Relaxed structures from a DFT study of Fe on Ti's site in PbTiO3 (P4mm)

They can include metastable forms and reference structures, such as a clean host or a free molecule. Learned potentials proposed many of the starting structures, and made any amorphous part.

A periodic cell (FeO36Pb12Ti11, charge -2, atomic moments summing to 3.9 μB), relaxed in r2SCAN:
60
Lattice="7.6846 -3.8423 4.4826 3.8423 7.6846 -4.4826 -3.8423 7.6846 4.4826" pbc="T T T"
Pb 3.884 7.721 -4.331
O 3.831 5.739 -2.812
Ti 5.768 5.767 -2.342
O 1.928 1.921 -0.658
O 1.914 5.752 -0.611
O 5.77 5.773 -0.573
O 1.936 9.606 -0.583
Pb 7.69 3.846 0.092
Pb 0.007 7.668 0.086
Pb 3.89 7.723 0.083
Pb 7.644 7.723 0.083
Pb 0.005 11.546 0.077
Pb 3.884 11.486 0.081
Pb 0.043 3.8 0.157
Pb 3.793 3.804 0.16
O 7.687 1.908 1.644
O -0.003 9.604 1.637
O 1.914 -0.057 1.684
O 5.778 -0.006 1.679
O -0.054 1.916 1.678
O 3.896 1.92 1.689
O 5.786 3.845 1.687
O 9.58 3.831 1.676
O 1.921 3.9 1.685
O 0.001 5.784 1.677
O 3.857 5.78 1.69
O 7.682 5.766 1.66
O 1.918 7.694 1.654
O 5.77 7.675 1.7
O 3.826 9.603 1.699
O 1.913 11.519 1.658
Ti 5.753 1.918 2.143
Ti 9.602 1.915 2.111
Ti 1.93 5.761 2.142
Ti 5.773 5.754 2.135
Ti 9.615 5.771 2.129
Ti 1.907 9.608 2.114
Ti 5.766 9.61 2.084
Fe 1.916 1.918 2.278
O 5.77 -1.914 3.896
O 5.763 1.92 3.911
O -1.908 5.772 3.889
O 1.928 5.756 3.91
O 5.786 5.762 3.898
O 1.914 9.602 3.877
O 5.756 9.601 3.859
O 1.929 1.931 4.152
Pb 3.776 3.779 4.546
Pb -0.057 7.721 4.643
Pb 3.83 7.692 4.559
O 5.764 3.841 6.133
O 3.836 5.758 6.135
O 5.755 7.682 6.114
O 5.75 0.016 6.175
O 3.859 1.928 6.183
O 1.922 3.858 6.183
O 0.009 5.742 6.178
Ti 5.75 5.755 6.548
Ti 5.776 1.925 6.61
Ti 1.92 5.775 6.617

A periodic cell (FeO36Pb12Ti11, atomic moments summing to 3.8 μB), relaxed in r2SCAN:
60
Lattice="7.6846 -3.8423 4.4826 3.8423 7.6846 -4.4826 -3.8423 7.6846 4.4826" pbc="T T T"
Pb 3.873 7.704 -4.375
O 3.855 5.77 -2.809
Ti 5.774 5.763 -2.34
O 1.928 1.917 -0.668
O 1.938 5.726 -0.599
O 5.775 5.771 -0.582
O 1.939 9.61 -0.59
Pb 0.029 3.816 0.109
Pb 3.802 3.821 0.113
Pb 7.687 3.848 0.117
Pb 0.014 7.677 0.092
Pb 3.886 7.727 0.086
Pb 7.64 7.723 0.09
Pb 0.013 11.545 0.09
Pb 3.879 11.493 0.09
O 0.007 9.604 1.643
O 1.919 0.04 1.703
O 5.74 0.014 1.682
O 0.073 1.917 1.733
O 3.763 1.917 1.746
O 7.676 1.927 1.696
O 1.917 3.794 1.702
O 5.739 3.829 1.689
O 9.623 3.851 1.683
O 0.012 5.75 1.664
O 3.837 5.749 1.684
O 7.688 5.751 1.702
O 1.919 7.681 1.692
O 5.755 7.675 1.703
O 3.833 9.603 1.706
O 1.921 11.534 1.693
Fe 1.92 1.919 2.11
Ti 5.76 1.919 2.146
Ti 9.617 1.917 2.124
Ti 1.926 5.766 2.134
Ti 5.755 5.756 2.145
Ti 9.607 5.769 2.138
Ti 1.91 9.609 2.142
Ti 5.762 9.609 2.134
O 5.8 -1.921 3.903
O 5.763 1.911 3.9
O -1.903 5.798 3.887
O 1.918 5.757 3.891
O 5.761 5.764 3.902
O 1.886 9.611 3.906
O 5.764 9.616 3.895
O 1.92 1.914 3.967
Pb 3.788 3.794 4.551
Pb -0.038 7.7 4.595
Pb 3.828 7.695 4.575
O 5.763 3.829 6.127
O 3.825 5.771 6.133
O 5.764 7.696 6.125
O 5.78 -0.009 6.169
O 3.848 1.907 6.181
O 1.915 3.848 6.18
O 0 5.771 6.173
Ti 5.756 5.756 6.545
Ti 5.774 1.924 6.607
Ti 1.923 5.77 6.623

A periodic cell (FeO36Pb12Ti11, charge +2), relaxed in r2SCAN:
60
Lattice="7.6846 -3.8423 4.4826 3.8423 7.6846 -4.4826 -3.8423 7.6846 4.4826" pbc="T T T"
Pb 3.875 7.681 -4.379
O 3.864 5.763 -2.804
Ti 5.763 5.755 -2.335
O 1.943 1.917 -0.597
O 1.962 5.761 -0.586
O 5.77 5.766 -0.581
O 1.968 9.613 -0.605
Pb 3.824 3.836 0.123
Pb 7.685 3.847 0.115
Pb 0.026 3.853 0.092
Pb -0.002 7.681 0.089
Pb 3.839 7.675 0.116
Pb 7.704 7.678 0.125
Pb 0.005 11.513 0.096
Pb 3.839 11.52 0.135
O 0.107 1.925 1.608
O 5.725 0.011 1.695
O 1.912 0.082 1.706
O 3.701 1.923 1.679
O 7.674 1.93 1.718
O 1.913 3.766 1.687
O 5.73 3.836 1.69
O 9.632 3.854 1.685
O 0.012 5.754 1.67
O 3.828 5.756 1.668
O 7.697 5.765 1.701
O 1.938 7.677 1.695
O 5.754 7.697 1.686
O 0.017 9.599 1.674
O 3.857 9.6 1.69
O 1.944 11.532 1.69
Fe 1.902 1.926 2.035
Ti 5.788 1.923 2.146
Ti 9.629 1.918 2.131
Ti 1.909 5.771 2.144
Ti 5.751 5.765 2.141
Ti 9.614 5.76 2.126
Ti 1.921 9.603 2.154
Ti 5.767 9.605 2.213
O 1.81 1.951 3.668
O 5.775 -1.921 3.905
O 5.773 1.916 3.894
O -1.889 5.766 3.895
O 1.909 5.758 3.899
O 5.738 5.762 3.895
O 1.876 9.606 3.916
O 5.765 9.61 3.969
Pb 3.857 3.859 4.6
Pb -0.018 7.684 4.605
Pb 3.835 7.672 4.606
O 5.781 -0.007 6.143
O 5.758 3.836 6.146
O -0.01 5.76 6.144
O 3.829 1.907 6.18
O 1.909 3.826 6.171
O 3.832 5.753 6.159
O 5.762 7.687 6.17
Ti 5.768 1.923 6.613
Ti 1.925 5.762 6.629
Ti 5.778 5.767 6.615

A periodic cell (FeO36Pb12Ti11, charge +2, atomic moments summing to 2 μB), relaxed in r2SCAN:
60
Lattice="7.6846 -3.8423 4.4826 3.8423 7.6846 -4.4826 -3.8423 7.6846 4.4826" pbc="T T T"
Pb 3.842 7.683 -4.383
O 3.859 5.777 -2.802
Ti 5.771 5.754 -2.337
O 1.937 1.924 -0.58
O 1.952 5.741 -0.574
O 5.78 5.759 -0.583
O 1.949 9.616 -0.584
Pb -0.007 3.846 0.094
Pb 3.842 3.84 0.107
Pb 7.684 3.846 0.135
Pb -0.002 7.683 0.111
Pb 3.836 7.683 0.094
Pb 7.687 7.675 0.111
Pb 0.001 11.521 0.119
Pb 3.839 11.53 0.1
O 5.738 0.01 1.695
O 1.913 0.082 1.67
O 0.077 1.921 1.656
O 3.755 1.917 1.674
O 7.675 1.927 1.714
O 1.917 3.759 1.661
O 5.736 3.836 1.696
O 9.625 3.853 1.704
O 0.01 5.74 1.671
O 3.831 5.741 1.672
O 7.689 5.76 1.699
O 1.926 7.677 1.705
O 5.75 7.696 1.682
O 0.009 9.601 1.677
O 3.852 9.604 1.671
O 1.925 11.536 1.699
Fe 1.92 1.923 1.993
Ti 9.623 1.917 2.147
Ti 1.92 5.774 2.139
Ti 5.749 5.772 2.143
Ti 9.602 5.765 2.143
Ti 5.774 1.922 2.152
Ti 1.928 9.609 2.151
Ti 5.761 9.606 2.198
O 1.909 1.93 3.675
O 5.774 -1.927 3.905
O 5.765 1.921 3.906
O -1.915 5.772 3.893
O 1.929 5.752 3.893
O 5.747 5.769 3.9
O 1.914 9.617 3.913
O 5.767 9.61 3.953
Pb 3.849 3.85 4.586
Pb 0.001 7.68 4.577
Pb 3.834 7.68 4.614
O 5.773 -0.01 6.159
O 3.824 1.91 6.157
O 1.908 3.83 6.166
O 5.761 3.84 6.164
O -0.009 5.777 6.155
O 3.836 5.76 6.16
O 5.763 7.687 6.176
Ti 5.759 1.922 6.615
Ti 1.917 5.757 6.624
Ti 5.769 5.764 6.625

A periodic cell (FeO36Pb12Ti11, charge +4), relaxed in r2SCAN:
60
Lattice="7.6846 -3.8423 4.4826 3.8423 7.6846 -4.4826 -3.8423 7.6846 4.4826" pbc="T T T"
Pb 3.844 7.698 -4.347
O 3.861 5.777 -2.81
Ti 5.753 5.715 -2.353
O 1.949 1.915 -0.609
O 1.981 5.691 -0.574
O 5.741 5.705 -0.593
O 1.909 9.605 -0.547
Pb -0.036 3.833 0.144
Pb 3.863 3.826 0.125
Pb 7.695 3.837 0.145
Pb 3.822 7.649 0.11
Pb -0.031 7.665 0.085
Pb -0.021 11.512 0.089
Pb 3.834 11.506 0.128
Pb 7.668 7.656 0.166
O 3.741 1.937 1.613
O 1.941 3.716 1.554
O 3.819 5.72 1.637
O 5.714 0.001 1.695
O 1.937 0.154 1.7
O 7.665 1.924 1.737
O 0.122 1.953 1.731
O 5.723 3.818 1.685
O 9.631 3.854 1.725
O 0.003 5.707 1.684
O 7.673 5.75 1.737
O 1.937 7.655 1.713
O 5.729 7.678 1.722
O -0.004 9.574 1.653
O 3.839 9.599 1.671
O 1.918 11.526 1.684
Fe 1.949 1.958 2.022
Ti 9.622 1.892 2.142
Ti 1.912 5.783 2.125
Ti 1.901 9.591 2.126
Ti 5.792 1.913 2.158
Ti 5.72 5.741 2.16
Ti 9.578 5.747 2.184
Ti 5.73 9.587 2.23
O 2.066 2.104 3.647
O 5.765 -1.915 3.915
O 5.743 1.905 3.914
O 1.941 5.716 3.883
O 5.655 5.682 3.915
O -1.908 5.78 3.912
O 1.838 9.614 3.897
O 5.744 9.62 3.983
Pb -0.008 7.691 4.614
Pb 3.815 7.667 4.604
Pb 3.814 3.824 4.699
O 5.723 3.812 6.127
O 3.81 5.724 6.131
O -0.023 5.755 6.128
O 5.74 -0.02 6.162
O 3.798 1.906 6.158
O 1.896 3.819 6.167
O 5.748 7.673 6.162
Ti 5.761 1.911 6.634
Ti 1.9 5.761 6.632
Ti 5.768 5.763 6.61

A periodic cell (FeO36Pb12Ti11, charge +4, atomic moments summing to 3.7 μB), relaxed in r2SCAN:
60
Lattice="7.6846 -3.8423 4.4826 3.8423 7.6846 -4.4826 -3.8423 7.6846 4.4826" pbc="T T T"
Pb 3.837 7.684 -4.345
O 3.862 5.782 -2.824
Ti 5.764 5.745 -2.332
O 1.959 1.932 -0.585
O 1.981 5.704 -0.573
O 5.74 5.722 -0.574
O 1.944 9.623 -0.578
Pb -0.013 3.843 0.124
Pb 7.686 3.843 0.138
Pb -0.007 7.685 0.122
Pb 3.822 7.68 0.112
Pb 7.684 7.686 0.129
Pb -0.003 11.525 0.128
Pb 3.83 11.534 0.12
Pb 3.845 3.841 0.16
O 0.008 9.6 1.647
O 5.737 0.006 1.682
O 1.913 0.085 1.687
O 0.086 1.926 1.654
O 3.758 1.917 1.656
O 7.683 1.926 1.707
O 1.921 3.755 1.654
O 5.731 3.832 1.694
O 9.635 3.853 1.711
O 0.011 5.732 1.656
O 3.828 5.738 1.663
O 7.689 5.754 1.689
O 1.922 7.677 1.711
O 5.75 7.697 1.681
O 3.849 9.611 1.678
O 1.915 11.538 1.689
Fe 1.921 1.925 1.993
Ti 5.78 1.916 2.146
Ti 9.624 1.911 2.141
Ti 1.913 5.781 2.139
Ti 5.754 5.776 2.137
Ti 9.595 5.765 2.148
Ti 1.918 9.614 2.147
Ti 5.757 9.611 2.189
O 1.938 1.952 3.676
O 5.805 -1.937 3.903
O 5.767 1.903 3.903
O 1.924 5.747 3.896
O -1.918 5.787 3.889
O 5.758 5.771 3.898
O 1.866 9.64 3.914
O 5.796 9.633 3.949
Pb 3.843 3.849 4.592
Pb -0.018 7.681 4.606
Pb 3.829 7.673 4.624
O 3.828 1.911 6.133
O 3.844 5.764 6.142
O 5.77 -0.01 6.154
O 1.917 3.832 6.152
O 5.767 3.84 6.151
O -0.011 5.773 6.163
O 5.769 7.687 6.158
Ti 5.755 1.926 6.604
Ti 1.921 5.754 6.619
Ti 5.771 5.765 6.61

A periodic cell (FeO36Pb12Ti11, charge -4), relaxed in r2SCAN:
60
Lattice="7.6846 -3.8423 4.4826 3.8423 7.6846 -4.4826 -3.8423 7.6846 4.4826" pbc="T T T"
Pb 3.843 7.699 -4.415
O 3.814 5.737 -2.848
Ti 5.752 5.743 -2.376
O 1.953 1.965 -0.699
O 1.831 5.711 -0.679
O 5.742 5.73 -0.601
O 1.878 9.541 -0.606
Pb 3.921 7.713 -0.123
Pb 7.65 3.845 0.05
Pb 0.002 11.536 0.036
Pb 0.042 7.634 0.127
Pb 7.656 7.714 0.067
Pb 3.888 11.491 0.055
Pb 0.115 3.76 0.203
Pb 3.704 3.753 0.284
O 1.847 -0.059 1.607
O -0.068 1.836 1.616
O 7.682 1.893 1.582
O 9.562 3.811 1.628
O 7.687 5.777 1.612
O 5.762 7.649 1.629
O 0.006 9.646 1.616
O 3.812 9.573 1.62
O 1.931 11.528 1.616
O 5.796 0.009 1.693
O 3.983 1.932 1.697
O 5.847 3.85 1.73
O 1.875 3.982 1.692
O -0.007 5.772 1.709
O 1.824 7.686 1.798
O 3.853 5.694 1.932
Ti 5.757 9.602 2.014
Ti 9.584 1.897 2.052
Ti 9.591 5.748 2.1
Ti 1.918 9.6 2.101
Ti 5.788 1.919 2.171
Ti 1.928 5.788 2.25
Ti 5.766 5.765 2.156
Fe 1.458 1.46 2.741
O 5.71 9.553 3.822
O 5.762 -1.917 3.881
O -1.903 5.778 3.903
O 5.878 5.81 3.919
O 1.97 9.657 3.862
O 5.771 1.927 3.954
O 1.873 5.707 4.03
O 2.112 2.113 4.313
Pb 3.773 3.764 4.484
Pb 3.815 7.711 4.533
Pb -0.106 7.815 4.693
O 5.745 7.681 6.045
O 3.843 5.763 6.136
O 5.782 -0.014 6.209
O 3.883 1.904 6.224
O 5.791 3.844 6.158
O 1.886 3.874 6.229
O -0.015 5.797 6.196
Ti 5.757 5.758 6.503
Ti 5.784 1.928 6.617
Ti 1.927 5.778 6.592

A periodic cell (FeO36Pb12Ti11, charge -4, atomic moments summing to 3.9 μB), relaxed in r2SCAN:
60
Lattice="7.6846 -3.8423 4.4826 3.8423 7.6846 -4.4826 -3.8423 7.6846 4.4826" pbc="T T T"
Pb 3.902 7.742 -4.336
O 3.843 5.752 -2.829
Ti 5.771 5.761 -2.361
O 1.942 1.936 -0.682
O 1.923 5.771 -0.613
O 5.782 5.787 -0.582
O 1.947 9.594 -0.586
Pb 7.689 3.84 0.09
Pb 0.015 7.657 0.098
Pb 3.886 7.704 0.101
Pb 7.649 7.714 0.099
Pb 3.874 11.5 0.096
Pb 0.003 11.57 0.073
Pb 0.065 3.772 0.168
Pb 3.769 3.779 0.173
O 1.915 -0.054 1.635
O -0.052 1.909 1.641
O 7.686 1.92 1.645
O 0.004 9.606 1.616
O 1.916 11.53 1.646
O 5.772 0.014 1.67
O 3.893 1.926 1.661
O 5.782 3.839 1.684
O 9.588 3.839 1.656
O 1.919 3.895 1.652
O 0.011 5.769 1.668
O 3.846 5.765 1.696
O 7.677 5.755 1.67
O 5.763 7.65 1.715
O 1.915 7.683 1.652
O 3.813 9.601 1.698
Ti 5.758 1.923 2.139
Ti 9.605 1.917 2.099
Ti 1.929 5.767 2.14
Ti 9.606 5.766 2.116
Ti 1.908 9.61 2.11
Ti 5.758 9.608 2.066
Ti 5.768 5.754 2.152
Fe 1.912 1.909 2.355
O 5.754 -1.909 3.906
O 5.749 1.93 3.917
O -1.902 5.75 3.898
O 1.929 5.744 3.918
O 5.776 5.753 3.932
O 1.926 9.61 3.891
O 5.737 9.591 3.869
O 1.927 1.92 4.243
Pb 3.781 3.783 4.572
Pb 3.823 7.711 4.56
Pb -0.073 7.747 4.652
O 5.768 3.831 6.129
O 3.835 5.771 6.127
O 5.761 7.7 6.098
O 5.758 -0.001 6.167
O 3.866 1.916 6.197
O 1.919 3.871 6.195
O 0.005 5.758 6.165
Ti 5.76 5.761 6.509
Ti 5.773 1.924 6.606
Ti 1.928 5.775 6.614

A periodic cell (FeO36Pb12Ti11, charge -3, atomic moments summing to 1 μB), relaxed in r2SCAN:
60
Lattice="7.6846 -3.8423 4.4826 3.8423 7.6846 -4.4826 -3.8423 7.6846 4.4826" pbc="T T T"
Pb 3.869 7.711 -4.343
O 3.83 5.743 -2.823
Ti 5.768 5.749 -2.353
O 1.933 1.93 -0.66
O 1.927 5.746 -0.609
O 5.762 5.767 -0.58
O 1.938 9.589 -0.59
Pb 7.688 3.826 0.094
Pb -0.002 7.658 0.103
Pb 3.89 7.723 0.085
Pb 7.593 7.74 0.075
Pb 3.895 11.451 0.076
Pb -0.011 11.553 0.072
Pb 0.028 3.774 0.168
Pb 3.779 3.789 0.172
O -0.01 9.602 1.629
O 1.906 -0.054 1.676
O 5.765 0.002 1.681
O -0.057 1.905 1.663
O 3.872 1.908 1.719
O 7.676 1.905 1.66
O 5.768 3.828 1.691
O 9.582 3.825 1.663
O 1.909 3.873 1.724
O 7.67 5.742 1.674
O 0.004 5.763 1.674
O 3.841 5.759 1.701
O 5.759 7.639 1.713
O 1.901 7.676 1.663
O 3.8 9.593 1.706
O 1.905 11.518 1.663
Ti 9.598 1.907 2.11
Ti 9.594 5.766 2.12
Ti 1.894 9.604 2.124
Ti 5.747 9.597 2.056
Fe 1.914 1.912 2.163
Ti 5.743 1.909 2.151
Ti 5.763 5.744 2.155
Ti 1.92 5.757 2.151
O 5.759 -1.917 3.914
O 5.742 1.91 3.923
O 1.914 5.742 3.923
O -1.905 5.757 3.91
O 5.782 5.763 3.923
O 1.9 9.61 3.898
O 5.733 9.582 3.858
O 1.946 1.935 4.239
Pb 3.714 3.716 4.532
Pb 3.825 7.692 4.569
Pb -0.072 7.705 4.653
O 5.755 7.687 6.109
O 5.75 -0.002 6.182
O 3.866 1.915 6.209
O 5.772 3.826 6.153
O 1.914 3.867 6.207
O 0.001 5.751 6.183
O 3.828 5.769 6.153
Ti 5.739 5.739 6.536
Ti 5.767 1.92 6.624
Ti 1.923 5.767 6.627

A periodic cell (FeO36Pb12Ti11, charge -3, atomic moments summing to 4.8 μB), relaxed in r2SCAN:
60
Lattice="7.6846 -3.8423 4.4826 3.8423 7.6846 -4.4826 -3.8423 7.6846 4.4826" pbc="T T T"
Pb 3.89 7.731 -4.33
O 3.836 5.747 -2.82
Ti 5.77 5.764 -2.35
O 1.932 1.93 -0.667
O 1.917 5.758 -0.614
O 5.774 5.776 -0.576
O 1.937 9.599 -0.581
Pb 7.691 3.839 0.088
Pb 0.011 7.662 0.095
Pb 3.892 7.719 0.092
Pb 7.647 7.716 0.092
Pb 3.88 11.494 0.09
Pb 0.001 11.56 0.075
Pb 0.053 3.785 0.166
Pb 3.784 3.789 0.169
O 7.686 1.916 1.643
O -0.001 9.606 1.627
O 1.915 -0.053 1.667
O 5.776 0.006 1.672
O -0.052 1.912 1.668
O 3.893 1.923 1.684
O 5.785 3.842 1.683
O 9.582 3.836 1.667
O 1.92 3.895 1.677
O 0.006 5.775 1.674
O 3.851 5.77 1.693
O 7.682 5.759 1.664
O 1.916 7.684 1.655
O 5.767 7.659 1.705
O 3.818 9.601 1.697
O 1.914 11.529 1.65
Ti 5.756 1.92 2.141
Ti 9.603 1.916 2.103
Ti 1.928 5.763 2.143
Ti 5.77 5.755 2.141
Ti 9.611 5.768 2.127
Ti 1.907 9.609 2.111
Ti 5.762 9.61 2.07
Fe 1.915 1.915 2.306
O 5.767 -1.91 3.897
O 5.763 1.924 3.914
O -1.907 5.763 3.895
O 1.927 5.753 3.917
O 5.778 5.756 3.912
O 1.918 9.608 3.884
O 5.748 9.596 3.861
O 1.927 1.921 4.188
Pb 3.78 3.783 4.559
Pb -0.063 7.736 4.649
Pb 3.83 7.706 4.556
O 5.765 3.836 6.131
O 3.836 5.765 6.127
O 5.757 7.694 6.104
O 5.753 0.005 6.173
O 3.864 1.92 6.188
O 1.921 3.867 6.186
O 0.006 5.752 6.17
Ti 5.757 5.758 6.53
Ti 5.773 1.926 6.608
Ti 1.927 5.775 6.61

A periodic cell (FeO36Pb12Ti11, charge -1, atomic moments summing to 4.8 μB), relaxed in r2SCAN:
60
Lattice="7.6846 -3.8423 4.4826 3.8423 7.6846 -4.4826 -3.8423 7.6846 4.4826" pbc="T T T"
Pb 3.876 7.719 -4.352
O 3.839 5.752 -2.809
Ti 5.767 5.766 -2.337
O 1.931 1.919 -0.656
O 1.92 5.748 -0.608
O 5.771 5.774 -0.575
O 1.946 9.608 -0.586
Pb 0.037 3.808 0.135
Pb 3.799 3.811 0.141
Pb 7.686 3.847 0.102
Pb 0.013 7.672 0.086
Pb 3.875 7.71 0.094
Pb 7.655 7.711 0.093
Pb 0.009 11.545 0.083
Pb 3.867 11.503 0.095
O 0.001 9.603 1.642
O 1.916 -0.029 1.691
O 5.766 -0.002 1.681
O -0.025 1.917 1.686
O 3.866 1.918 1.695
O 7.684 1.914 1.663
O 5.77 3.842 1.688
O 9.593 3.837 1.679
O 1.919 3.868 1.692
O 0.002 5.771 1.675
O 3.848 5.768 1.692
O 7.682 5.762 1.676
O 1.92 7.687 1.666
O 5.764 7.676 1.697
O 3.833 9.604 1.695
O 1.917 11.524 1.671
Ti 5.753 1.918 2.143
Ti 9.604 1.917 2.116
Ti 1.927 5.76 2.143
Ti 5.768 5.756 2.138
Ti 9.615 5.769 2.134
Ti 1.91 9.607 2.122
Ti 5.764 9.609 2.108
Fe 1.918 1.918 2.234
O 5.773 -1.918 3.893
O 5.759 1.92 3.905
O -1.909 5.775 3.885
O 1.926 5.757 3.904
O 5.776 5.763 3.898
O 1.913 9.603 3.882
O 5.761 9.605 3.873
O 1.924 1.923 4.062
Pb 3.801 3.805 4.559
Pb -0.044 7.715 4.619
Pb 3.827 7.694 4.566
O 5.762 3.837 6.132
O 3.835 5.76 6.138
O 5.759 7.686 6.122
O 5.755 0.006 6.173
O 3.851 1.921 6.175
O 1.919 3.851 6.177
O 0.003 5.752 6.178
Ti 5.774 1.922 6.608
Ti 1.92 5.772 6.616
Ti 5.756 5.757 6.554

A periodic cell (FeO36Pb12Ti11, charge +1, atomic moments summing to 2.8 μB), relaxed in r2SCAN:
60
Lattice="7.6846 -3.8423 4.4826 3.8423 7.6846 -4.4826 -3.8423 7.6846 4.4826" pbc="T T T"
Pb 3.838 7.682 -4.393
O 3.858 5.778 -2.787
Ti 5.77 5.761 -2.335
O 1.925 1.913 -0.572
O 1.94 5.758 -0.57
O 5.781 5.775 -0.583
O 1.937 9.613 -0.58
Pb -0.004 3.845 0.08
Pb 3.845 3.841 0.079
Pb 7.682 3.845 0.122
Pb -0.004 7.685 0.104
Pb 3.839 7.679 0.096
Pb 7.689 7.679 0.101
Pb -0.001 11.523 0.114
Pb 3.835 11.534 0.096
O 5.741 0.009 1.693
O 1.918 0.077 1.668
O 0.079 1.919 1.672
O 3.761 1.915 1.667
O 7.676 1.926 1.723
O 1.92 3.761 1.663
O 5.737 3.836 1.691
O 9.624 3.855 1.702
O 0.008 5.741 1.679
O 3.832 5.745 1.674
O 7.689 5.76 1.706
O 1.925 7.677 1.697
O 5.752 7.696 1.683
O 0.006 9.599 1.693
O 3.854 9.602 1.681
O 1.927 11.537 1.701
Fe 1.925 1.922 1.99
Ti 1.921 5.769 2.134
Ti 5.753 5.768 2.144
Ti 5.77 1.923 2.151
Ti 9.617 1.923 2.152
Ti 9.601 5.764 2.151
Ti 1.929 9.606 2.152
Ti 5.76 9.606 2.199
O 1.933 1.922 3.672
O 5.767 -1.924 3.904
O 5.747 1.921 3.902
O -1.914 5.77 3.895
O 1.928 5.752 3.887
O 5.748 5.766 3.9
O 1.922 9.606 3.91
O 5.763 9.607 3.953
Pb 3.846 3.85 4.579
Pb 0.005 7.681 4.56
Pb 3.838 7.681 4.6
O 5.774 -0.011 6.161
O 3.825 1.91 6.167
O 1.912 3.83 6.166
O 5.76 3.839 6.165
O -0.007 5.775 6.159
O 3.838 5.759 6.172
O 5.766 7.687 6.188
Ti 5.759 1.919 6.617
Ti 1.918 5.76 6.627
Ti 5.766 5.763 6.632

A periodic cell (FeO69Pb23Ti22, charge -2, atomic moments summing to 3.9 μB), relaxed in r2SCAN:
115
Lattice="-11.5269 3.8423 0 0 -11.5269 4.4826 -3.8423 7.6846 8.9651" pbc="T T T"
Pb -11.483 3.886 0.179
O -3.849 -1.943 1.679
O -9.605 -0.013 1.67
O -5.756 -0.013 1.68
O -1.945 -0.018 1.705
O -11.538 1.89 1.709
O -7.672 1.893 1.703
O -3.846 1.906 1.671
O -9.608 3.777 1.702
Ti -9.609 -1.918 2.129
Ti -5.765 -1.926 2.135
Ti -1.923 -1.926 2.143
Ti -5.756 1.919 2.142
Ti -9.604 1.928 2.16
Ti -1.913 1.918 2.157
O -9.609 -5.766 3.846
O -5.758 -5.764 3.886
O -1.933 -5.76 3.899
O -9.608 -1.91 3.885
O -5.759 -1.915 3.891
O -1.931 -1.93 3.903
O -9.606 1.933 3.929
O -5.752 1.914 3.902
O -1.91 1.92 3.928
O -9.601 5.772 4.2
Pb -3.848 -7.685 4.607
Pb -3.858 -3.843 4.596
Pb -11.529 -0.001 4.596
Pb -7.688 0 4.592
Pb -3.833 0.004 4.585
Pb -3.843 3.847 4.587
Pb -11.475 3.896 4.579
Pb -7.738 3.901 4.579
Pb -7.734 -7.638 4.661
Pb -11.486 -3.888 4.659
Pb -7.734 -3.885 4.653
O -5.744 -7.693 6.192
O -1.946 -7.677 6.188
O -11.592 -5.768 6.18
O -7.624 -5.759 6.179
O -3.843 -5.751 6.154
O -9.607 -3.779 6.177
O -5.746 -3.825 6.186
O -1.934 -3.831 6.164
O -11.544 -1.897 6.183
O -7.676 -1.893 6.181
O -3.84 -1.903 6.161
O -9.61 0.004 6.152
O -5.754 0.009 6.156
O -11.53 1.921 6.174
O -7.686 1.92 6.168
O -3.847 1.927 6.16
O -13.451 3.849 6.173
O -9.608 3.825 6.204
O -5.757 3.847 6.169
O -11.544 5.766 6.208
O -7.666 5.765 6.211
O -13.452 7.685 6.167
Ti -5.778 -5.759 6.638
Ti -1.931 -5.761 6.623
Ti -9.609 -1.932 6.632
Ti -5.766 -1.914 6.62
Ti -1.92 -1.913 6.615
Ti -9.607 1.907 6.619
Ti -5.772 1.929 6.609
Ti -13.459 5.768 6.62
Ti -9.605 5.763 6.59
Ti -5.752 5.765 6.633
Fe -9.609 -5.763 6.798
O -5.777 -5.76 8.409
O -13.462 -1.912 8.383
O -9.607 -1.935 8.403
O -5.761 -1.907 8.38
O -13.452 1.924 8.376
O -9.606 1.9 8.381
O -5.769 1.919 8.368
O -5.753 5.748 8.39
O -13.467 5.764 8.381
O -9.608 5.755 8.362
O -13.448 9.588 8.37
Pb -11.473 -3.898 9.059
Pb -7.749 -3.904 9.06
Pb -3.865 -3.85 9.069
Pb -11.524 -0.019 9.068
Pb -7.69 -0.015 9.072
Pb -3.856 0.005 9.069
Pb -7.69 3.845 9.064
Pb -11.518 3.853 9.059
Pb -3.843 3.853 9.083
Pb -11.521 7.69 9.074
Pb -7.68 7.677 9.074
O -3.838 -5.764 10.643
O -3.85 -1.919 10.63
O -13.451 -0.003 10.629
O -9.608 0.002 10.645
O -5.77 -0.002 10.644
O -11.527 1.92 10.626
O -7.69 1.916 10.642
O -3.851 1.918 10.648
O -13.451 3.845 10.623
O -9.61 3.836 10.637
O -5.778 3.83 10.646
O -11.527 5.758 10.64
O -9.606 -3.823 10.695
O -5.761 -3.845 10.656
O -11.526 -1.917 10.654
O -7.69 -1.915 10.657
Ti -13.442 -1.926 11.097
Ti -9.609 -1.911 11.12
Ti -5.774 -1.93 11.098
Ti -13.451 1.921 11.057
Ti -9.61 1.921 11.095
Ti -5.769 1.918 11.109
O -9.605 -1.917 12.877
O -5.778 -1.928 12.853
